Computed properties of ZrSnCl8 (P2)

This crystal was modelled from HfCl4 (P2/c) by replacing 50% of the Hf by Zr in an ordered pattern, then replacing Hf by Sn.

How was it computed?
VASP relaxed the cell in PBE+D3(BJ), with PBE PAW potentials (Cl, Zr_sv, Sn_d), a 450 eV cutoff, Gaussian smearing of 0.02 eV. That geometry also served for the hybrid PBE0 (VASP). A copy was also relaxed with the machine-learned potential PET-OMAD-S+D3(BJ).

Computing times, on virtual CPUs of a shared server
Method | k-points | One run
PBE+D3(BJ) (VASP) | 4×4×4 | not given
GLLB-SC (GPAW) | 4×4×4 | 5.1 min on 2 CPUs
PBE0 (VASP) | 3×2×3 | not given
PET-OMAD-S+D3(BJ) | n/a | under 1 s on 1 CPU
One run is the wall time to compute the 10-atom cell from scratch, at fixed geometry with those k-points, plus any analysis of its bands, orbitals and charges, which differs between methods.

Where are the atoms?
The crystal is monoclinic (P2). Its primitive cell in POSCAR format:
ZrSnCl8
1.0
6.3404 0 -0.0127
0 7.3742 0
-1.9265 0 5.8917
Cl Zr Sn
8 1 1
Direct
0.2716 0.391 0.505
0.7284 0.391 0.995
0.2429 0.1347 0.0127
0.7571 0.1347 0.4873
0.7617 0.8669 0.9748
0.2383 0.8669 0.5252
0.2718 0.6067 0.0078
0.7282 0.6067 0.4922
0.5 0.6683 0.75
0.5 0.3333 0.25

What is known of its stability?
At 0 K, PBE+D3(BJ) finds no imaginary vibration at the zone centre.

What does the calculation predict?
Band gap (eV): PBE+D3(BJ) gives 2.42, PBE0 gives 4.40
Formation energy (eV/atom): PBE+D3(BJ) gives −1.468, PET-OMAD-S+D3(BJ) gives −1.469
Volume per atom (Å³): PBE+D3(BJ) gives 27.53, PET-OMAD-S+D3(BJ) gives 25.49
Mean static permittivity: PBE+D3(BJ) gives 6.9

In PBE+D3(BJ) the gap is direct; the valence edge is mainly Cl p; the conduction edge is mainly Cl p and Sn s.